Relaxed structures from a DFT study of a vacancy on O's site in ZnO (P63mc); neutral

They can include metastable forms, forms that only their symmetry keeps from distorting, and reference structures, such as a clean host or a free molecule. Many lattices were held, and may come from another functional.

A supercell with the defect (35 O and 36 Zn atoms), relaxed in r2SCAN:
71
Lattice="9.7223 0 0 4.8612 8.4198 0 0 0 10.4402" pbc="T T T"
Zn 3.24 1.875 0.007
Zn 6.489 1.875 0.006
Zn 8.107 4.676 0.007
Zn 11.346 4.676 0.007
Zn 6.482 7.489 0.007
Zn 12.97 7.49 0.007
Zn 9.726 1.873 0.267
O 3.198 1.855 1.994
O 6.518 1.855 1.993
O 8.131 4.648 1.994
O 11.308 4.648 1.993
O 4.858 4.676 1.98
O 6.471 7.523 1.993
O 9.72 7.482 1.974
O 12.968 7.524 1.994
Zn 1.456 1.025 2.538
Zn 8.259 1.026 2.538
Zn 9.719 3.554 2.538
Zn 4.858 0.935 2.606
Zn 3.232 3.736 2.613
Zn 6.484 3.736 2.613
Zn 8.097 6.545 2.606
Zn 11.341 6.545 2.605
Zn 4.858 6.552 2.613
O 1.602 0.95 4.529
O 8.125 0.95 4.529
O 9.725 3.72 4.529
O 4.863 0.94 4.59
O 3.241 3.744 4.595
O 6.486 3.743 4.595
O 8.102 6.549 4.59
O 11.347 6.55 4.59
O 4.864 6.553 4.595
Zn 3.227 1.863 5.203
Zn 6.502 1.863 5.203
Zn 9.726 1.874 5.239
Zn 4.865 4.68 5.22
Zn 8.124 4.671 5.203
Zn 11.328 4.671 5.203
Zn 6.486 7.507 5.203
Zn 9.726 7.487 5.217
Zn 12.965 7.507 5.202
O 3.222 1.86 7.196
O 6.494 1.859 7.196
O 9.72 1.869 7.202
O 4.859 4.676 7.205
O 8.116 4.667 7.196
O 11.324 4.667 7.196
O 6.48 7.501 7.196
O 9.72 7.482 7.202
O 12.96 7.5 7.195
Zn 4.857 0.939 7.819
Zn 3.231 3.736 7.819
Zn 6.485 3.736 7.819
Zn 8.094 6.543 7.819
Zn 11.345 6.544 7.819
Zn 4.858 6.553 7.819
Zn 1.602 0.942 7.878
Zn 8.114 0.941 7.877
Zn 9.719 3.722 7.878
O 4.863 0.944 9.81
O 3.242 3.743 9.806
O 6.486 3.743 9.806
O 8.1 6.547 9.81
O 11.351 6.547 9.81
O 4.864 6.553 9.806
O 1.579 0.962 9.865
O 8.148 0.963 9.864
O 9.726 3.693 9.865
Zn 4.865 4.68 10.432
Zn 9.726 7.487 10.433

A supercell with the defect (95 O and 96 Zn atoms), relaxed in r2SCAN:
191
Lattice="12.9631 0 0 6.4815 11.2264 0 0 0 15.6603" pbc="T T T"
Zn 3.232 1.872 0.006
Zn 6.482 1.87 0.004
Zn 9.732 1.872 0.006
Zn 4.863 4.679 -0.001
Zn 8.102 4.679 -0.001
Zn 11.348 4.67 0.008
Zn 14.58 4.67 0.006
Zn 6.482 7.484 -0.001
Zn 9.724 7.485 0.005
Zn 12.964 7.485 0
Zn 16.203 7.485 0.004
Zn 8.098 10.3 0.008
Zn 11.344 10.291 0
Zn 14.584 10.291 0
Zn 17.83 10.3 0.006
Zn 12.963 1.871 0.259
O 3.18 1.858 1.991
O 6.481 1.862 1.987
O 9.783 1.858 1.991
O 11.384 4.631 1.992
O 14.542 4.63 1.991
O 4.855 4.674 1.982
O 8.108 4.674 1.982
O 6.481 7.491 1.982
O 9.729 7.488 1.988
O 12.963 7.48 1.979
O 16.196 7.488 1.987
O 8.083 10.35 1.992
O 11.34 10.293 1.979
O 14.586 10.292 1.979
O 17.843 10.35 1.991
Zn 1.438 1.041 2.535
Zn 11.525 1.041 2.535
Zn 12.963 3.531 2.535
Zn 4.83 0.94 2.602
Zn 8.132 0.94 2.602
Zn 3.233 3.738 2.607
Zn 6.481 3.739 2.612
Zn 9.73 3.737 2.607
Zn 11.354 6.52 2.604
Zn 14.572 6.519 2.603
Zn 4.858 6.55 2.612
Zn 8.105 6.55 2.612
Zn 6.481 9.364 2.607
Zn 9.704 9.378 2.604
Zn 12.963 9.355 2.608
Zn 16.222 9.378 2.602
O 1.596 0.95 4.527
O 11.367 0.949 4.526
O 12.964 3.714 4.527
O 4.857 0.937 4.584
O 8.107 0.937 4.584
O 3.241 3.742 4.586
O 6.482 3.743 4.592
O 9.723 3.742 4.586
O 4.862 6.548 4.592
O 8.102 6.548 4.592
O 11.344 6.544 4.585
O 14.582 6.544 4.584
O 6.482 9.355 4.586
O 9.719 9.359 4.585
O 12.963 9.356 4.59
O 16.207 9.359 4.584
Zn 3.223 1.863 5.19
Zn 6.482 1.867 5.212
Zn 9.741 1.863 5.19
Zn 12.963 1.871 5.239
Zn 4.859 4.676 5.221
Zn 8.106 4.676 5.221
Zn 11.359 4.666 5.19
Zn 14.568 4.666 5.19
Zn 6.482 7.487 5.221
Zn 9.726 7.486 5.213
Zn 12.964 7.483 5.216
Zn 16.201 7.486 5.213
Zn 8.1 10.311 5.19
Zn 11.342 10.292 5.215
Zn 14.585 10.292 5.215
Zn 17.827 10.311 5.19
O 3.233 1.868 7.179
O 6.481 1.869 7.197
O 9.728 1.868 7.179
O 12.962 1.87 7.204
O 4.857 4.676 7.204
O 8.104 4.676 7.204
O 11.348 4.672 7.179
O 14.577 4.672 7.179
O 6.481 7.487 7.204
O 9.723 7.485 7.198
O 12.963 7.482 7.2
O 16.202 7.485 7.197
O 8.1 10.298 7.178
O 11.34 10.292 7.199
O 14.584 10.291 7.199
O 17.824 10.298 7.178
Zn 1.623 0.933 7.832
Zn 4.854 0.939 7.823
Zn 8.107 0.939 7.823
Zn 11.338 0.933 7.832
Zn 3.232 3.737 7.822
Zn 6.481 3.741 7.827
Zn 9.73 3.737 7.821
Zn 12.962 3.745 7.832
Zn 4.859 6.549 7.827
Zn 8.102 6.549 7.827
Zn 11.341 6.541 7.823
Zn 14.583 6.541 7.823
Zn 6.48 9.364 7.821
Zn 9.715 9.358 7.822
Zn 12.962 9.355 7.826
Zn 16.209 9.358 7.822
O 1.621 0.936 9.81
O 4.856 0.94 9.809
O 8.108 0.94 9.809
O 11.343 0.936 9.81
O 3.235 3.739 9.809
O 6.482 3.742 9.811
O 9.729 3.739 9.809
O 12.964 3.742 9.811
O 4.861 6.55 9.811
O 8.103 6.55 9.811
O 11.343 6.543 9.809
O 14.585 6.543 9.809
O 6.482 9.363 9.808
O 9.717 9.359 9.809
O 12.963 9.356 9.811
O 16.21 9.359 9.809
Zn 6.482 1.869 10.436
Zn 12.964 1.872 10.443
Zn 4.859 4.676 10.434
Zn 8.106 4.676 10.434
Zn 6.482 7.489 10.434
Zn 9.725 7.486 10.436
Zn 12.964 7.482 10.435
Zn 16.203 7.486 10.436
Zn 11.341 10.293 10.435
Zn 14.587 10.293 10.435
Zn 3.237 1.871 10.453
Zn 9.728 1.871 10.453
Zn 11.347 4.675 10.453
Zn 14.581 4.675 10.453
Zn 8.101 10.297 10.453
Zn 17.826 10.296 10.453
O 3.227 1.865 12.438
O 6.481 1.868 12.422
O 9.734 1.865 12.438
O 12.962 1.87 12.419
O 4.858 4.676 12.42
O 8.104 4.676 12.42
O 11.354 4.669 12.439
O 14.571 4.669 12.439
O 6.481 7.487 12.42
O 9.724 7.485 12.422
O 12.962 7.482 12.42
O 16.2 7.485 12.422
O 8.1 10.304 12.438
O 11.34 10.291 12.42
O 14.584 10.291 12.42
O 17.825 10.304 12.438
Zn 6.481 3.741 13.047
Zn 4.86 6.549 13.047
Zn 8.102 6.549 13.047
Zn 12.962 9.355 13.044
Zn 1.6 0.946 13.097
Zn 4.858 0.935 13.052
Zn 8.104 0.935 13.052
Zn 11.362 0.946 13.096
Zn 3.239 3.741 13.055
Zn 9.723 3.741 13.055
Zn 12.962 3.718 13.097
Zn 11.343 6.545 13.052
Zn 14.581 6.545 13.052
Zn 6.481 9.356 13.055
Zn 9.72 9.357 13.052
Zn 16.204 9.357 13.052
O 4.854 0.939 15.037
O 8.11 0.939 15.037
O 3.242 3.743 15.037
O 6.482 3.741 15.031
O 9.723 3.743 15.037
O 11.344 6.54 15.037
O 14.583 6.54 15.037
O 4.86 6.55 15.031
O 8.104 6.55 15.031
O 6.482 9.356 15.038
O 9.715 9.361 15.038
O 12.964 9.355 15.027
O 16.212 9.36 15.037
O 1.574 0.964 15.084
O 11.39 0.963 15.083
O 12.964 3.687 15.084

A supercell with the defect (35 O and 36 Zn atoms), relaxed in HSE06 with r2SCAN's correction to the forces for the k-mesh:
71
Lattice="9.7644 0 0 4.8822 8.4562 0 0 0 10.4873" pbc="T T T"
Zn 3.254 1.883 0.006
Zn 6.516 1.883 0.005
Zn 8.141 4.695 0.005
Zn 11.394 4.696 0.005
Zn 6.509 7.521 0.005
Zn 13.026 7.521 0.006
Zn 9.767 1.881 0.206
O 3.22 1.867 2
O 6.539 1.868 2
O 4.88 4.696 1.992
O 8.159 4.674 2
O 11.364 4.673 2
O 6.5 7.546 1.999
O 9.761 7.515 1.985
O 13.025 7.547 2
Zn 4.879 0.938 2.619
Zn 1.496 1.01 2.563
Zn 8.262 1.011 2.563
Zn 9.761 3.608 2.563
Zn 3.246 3.753 2.625
Zn 6.511 3.753 2.626
Zn 4.879 6.58 2.626
Zn 8.133 6.575 2.619
Zn 11.388 6.575 2.619
O 4.884 0.943 4.612
O 1.614 0.951 4.564
O 8.155 0.951 4.563
O 9.767 3.741 4.564
O 3.256 3.76 4.616
O 6.513 3.759 4.616
O 4.884 6.58 4.617
O 8.138 6.578 4.612
O 11.395 6.578 4.612
Zn 3.245 1.874 5.23
Zn 6.525 1.873 5.23
Zn 4.885 4.7 5.245
Zn 8.153 4.693 5.23
Zn 11.382 4.693 5.23
Zn 6.513 7.534 5.23
Zn 9.767 7.519 5.242
Zn 13.021 7.534 5.23
Zn 9.767 1.881 5.253
O 3.242 1.871 7.231
O 6.519 1.87 7.231
O 9.763 1.878 7.232
O 4.881 4.697 7.238
O 8.147 4.69 7.231
O 11.378 4.691 7.231
O 6.509 7.529 7.232
O 9.763 7.515 7.236
O 13.017 7.529 7.231
Zn 1.613 0.945 7.899
Zn 4.879 0.942 7.858
Zn 8.147 0.944 7.899
Zn 9.762 3.742 7.898
Zn 3.248 3.754 7.858
Zn 6.512 3.753 7.857
Zn 4.88 6.58 7.857
Zn 8.131 6.573 7.858
Zn 11.393 6.573 7.858
O 4.884 0.946 9.857
O 1.596 0.959 9.897
O 8.172 0.96 9.897
O 9.767 3.721 9.896
O 3.256 3.759 9.854
O 6.513 3.759 9.853
O 4.884 6.579 9.853
O 8.135 6.575 9.857
O 11.398 6.576 9.857
Zn 4.885 4.7 10.482
Zn 9.767 7.519 10.481

A supercell with the defect (35 O and 36 Zn atoms), relaxed in PBEsol with r2SCAN's correction to the forces for the k-mesh:
71
Lattice="9.708 0 0 4.854 8.4074 0 0 0 10.449" pbc="T T T"
Zn 3.235 1.873 0.01
Zn 6.479 1.873 0.009
Zn 8.095 4.669 0.01
Zn 11.33 4.669 0.009
Zn 6.473 7.478 0.01
Zn 12.952 7.478 0.009
Zn 9.711 1.87 0.268
O 3.192 1.852 1.994
O 6.509 1.852 1.992
O 8.12 4.64 1.994
O 11.291 4.639 1.993
O 4.852 4.668 1.981
O 6.461 7.513 1.993
O 9.706 7.471 1.974
O 12.949 7.513 1.993
Zn 1.449 1.026 2.538
Zn 8.25 1.025 2.538
Zn 9.704 3.543 2.539
Zn 4.85 0.933 2.61
Zn 3.227 3.73 2.618
Zn 6.475 3.73 2.618
Zn 4.851 6.543 2.618
Zn 8.085 6.534 2.61
Zn 11.324 6.534 2.61
O 1.599 0.949 4.529
O 8.114 0.949 4.528
O 9.711 3.714 4.53
O 4.856 0.94 4.592
O 3.237 3.738 4.597
O 6.477 3.738 4.598
O 4.857 6.544 4.597
O 8.09 6.54 4.592
O 11.331 6.54 4.592
Zn 3.222 1.861 5.209
Zn 6.494 1.86 5.21
Zn 9.712 1.871 5.243
Zn 4.858 4.674 5.227
Zn 8.113 4.664 5.21
Zn 11.312 4.665 5.21
Zn 6.477 7.498 5.209
Zn 9.712 7.477 5.224
Zn 12.947 7.497 5.209
O 3.217 1.857 7.2
O 6.484 1.855 7.201
O 9.704 1.866 7.207
O 4.851 4.668 7.209
O 8.104 4.66 7.201
O 11.306 4.66 7.201
O 6.47 7.49 7.2
O 9.705 7.471 7.207
O 12.94 7.489 7.199
Zn 4.849 0.937 7.828
Zn 3.226 3.73 7.827
Zn 6.474 3.73 7.827
Zn 4.851 6.543 7.827
Zn 8.081 6.533 7.828
Zn 11.327 6.534 7.828
Zn 1.599 0.94 7.886
Zn 8.101 0.939 7.886
Zn 9.704 3.716 7.887
O 4.856 0.943 9.817
O 3.238 3.738 9.813
O 6.477 3.738 9.813
O 4.857 6.543 9.812
O 8.087 6.538 9.817
O 11.335 6.538 9.817
O 1.576 0.962 9.872
O 8.136 0.962 9.872
O 9.712 3.687 9.873
Zn 4.858 4.674 10.443
Zn 9.712 7.476 10.444
